Relaxed structures: In3Ga3P5As

One point defect at a time was put into In3Ga3P5As: P vacancy (site 4 of 5); P-on-Ga antisite (site 2 of 3). The perfect cell has 36 atoms. Its lattice was held, and the atoms relaxed.

In3Ga3P5As (P3m1), relaxed in r2SCAN (VASP):
{"group": "P3m1", "cell": {"a": 4.04, "c": 19.859}, "sites": [["As", "1b", "1/3", "2/3", 0.0338], ["Ga", "1a", 0, 0, 0.5068], ["Ga", "1a", 0, 0, 0.993], ["Ga", "1b", "1/3", "2/3", 0.6623], ["In", "1b", "1/3", "2/3", 0.1665], ["In", "1c", "2/3", "1/3", 0.3415], ["In", "1c", "2/3", "1/3", 0.8276], ["P", "1a", 0, 0, 0.3882], ["P", "1a", 0, 0, 0.8745], ["P", "1b", "1/3", "2/3", 0.5432], ["P", "1c", "2/3", "1/3", 0.2136], ["P", "1c", "2/3", "1/3", 0.6989]]}

In3Ga3P5As (P3m1), relaxed in PBEsol (VASP):
{"group": "P3m1", "cell": {"a": 4.026, "c": 19.789}, "sites": [["As", "1c", "2/3", "1/3", 0.0338], ["Ga", "1a", 0, 0, 0.507], ["Ga", "1a", 0, 0, 0.9928], ["Ga", "1c", "2/3", "1/3", 0.6625], ["In", "1b", "1/3", "2/3", 0.3416], ["In", "1b", "1/3", "2/3", 0.8273], ["In", "1c", "2/3", "1/3", 0.1666], ["P", "1a", 0, 0, 0.3884], ["P", "1a", 0, 0, 0.8743], ["P", "1b", "1/3", "2/3", 0.2137], ["P", "1b", "1/3", "2/3", 0.6988], ["P", "1c", "2/3", "1/3", 0.5432]]}

A neutral P vacancy (site 4 of 5) in In3Ga3P5As (P3m1), 36-atom cell, spin-polarized, relaxed in r2SCAN (VASP):
{"group": "P31m", "cell": {"a": 6.997, "c": 19.859}, "sites": [["As", "3c", 0, 0.3343, 0.0351], ["Ga", "1a", 0, 0, 0.5148], ["Ga", "1a", 0, 0, 0.9943], ["Ga", "2b", "1/3", "2/3", 0.4999], ["Ga", "2b", "1/3", "2/3", 0.9937], ["Ga", "3c", 0, 0.3324, 0.6602], ["In", "3c", 0, 0.3331, 0.1695], ["In", "3c", 0, 0.6666, 0.8272], ["In", "3c", 0, 0.7179, 0.3469], ["P", "1a", 0, 0, 0.8744], ["P", "2b", "1/3", "2/3", 0.3827], ["P", "2b", "1/3", "2/3", 0.8741], ["P", "3c", 0, 0.3349, 0.5395], ["P", "3c", 0, 0.6662, 0.6971], ["P", "3c", 0, 0.6688, 0.217]]}

A neutral P vacancy (site 4 of 5) in In3Ga3P5As (P3m1), 36-atom cell, spin-polarized, relaxed in PBEsol (VASP):
{"group": "P31m", "cell": {"a": 6.973, "c": 19.789}, "sites": [["As", "3c", 0, 0.6655, 0.9645], ["Ga", "1a", 0, 0, 0.0056], ["Ga", "1a", 0, 0, 0.4875], ["Ga", "2b", "1/3", "2/3", 0.0064], ["Ga", "2b", "1/3", "2/3", 0.4994], ["Ga", "3c", 0, 0.6681, 0.3402], ["In", "3c", 0, 0.2812, 0.6523], ["In", "3c", 0, 0.3333, 0.1734], ["In", "3c", 0, 0.6673, 0.8301], ["P", "1a", 0, 0, 0.1257], ["P", "2b", "1/3", "2/3", 0.1261], ["P", "2b", "1/3", "2/3", 0.6172], ["P", "3c", 0, 0.3313, 0.7821], ["P", "3c", 0, 0.334, 0.3034], ["P", "3c", 0, 0.665, 0.4611]]}

A neutral P-on-Ga antisite (site 2 of 3) in In3Ga3P5As (P3m1), 36-atom cell, spin-polarized, relaxed in r2SCAN (VASP):
{"group": "P31m", "cell": {"a": 6.997, "c": 19.859}, "sites": [["As", "1a", 0, 0, 0.0335], ["As", "2b", "1/3", "2/3", 0.0326], ["Ga", "2b", "1/3", "2/3", 0.6615], ["Ga", "3c", 0, 0.6651, 0.5094], ["Ga", "3c", 0, 0.6673, 0.9913], ["In", "1a", 0, 0, 0.167], ["In", "2b", "1/3", "2/3", 0.1659], ["In", "3c", 0, 0.3338, 0.8247], ["In", "3c", 0, 0.3355, 0.3428], ["P", "1a", 0, 0, 0.5515], ["P", "1a", 0, 0, 0.6676], ["P", "2b", "1/3", "2/3", 0.5432], ["P", "3c", 0, 0.3343, 0.2143], ["P", "3c", 0, 0.3498, 0.6959], ["P", "3c", 0, 0.6672, 0.8724], ["P", "3c", 0, 0.67, 0.3904]]}

A neutral P-on-Ga antisite (site 2 of 3) in In3Ga3P5As (P3m1), 36-atom cell, spin-polarized, relaxed in PBEsol (VASP):
{"group": "P31m", "cell": {"a": 6.973, "c": 19.789}, "sites": [["As", "1a", 0, 0, 0.9664], ["As", "2b", "1/3", "2/3", 0.9671], ["Ga", "2b", "1/3", "2/3", 0.3393], ["Ga", "3c", 0, 0.3329, 0.0086], ["Ga", "3c", 0, 0.3343, 0.4901], ["In", "1a", 0, 0, 0.8327], ["In", "2b", "1/3", "2/3", 0.8338], ["In", "3c", 0, 0.664, 0.6571], ["In", "3c", 0, 0.667, 0.1754], ["P", "1a", 0, 0, 0.3324], ["P", "1a", 0, 0, 0.4484], ["P", "2b", "1/3", "2/3", 0.4574], ["P", "3c", 0, 0.3296, 0.6093], ["P", "3c", 0, 0.3334, 0.1278], ["P", "3c", 0, 0.6551, 0.3046], ["P", "3c", 0, 0.6655, 0.7855]]}
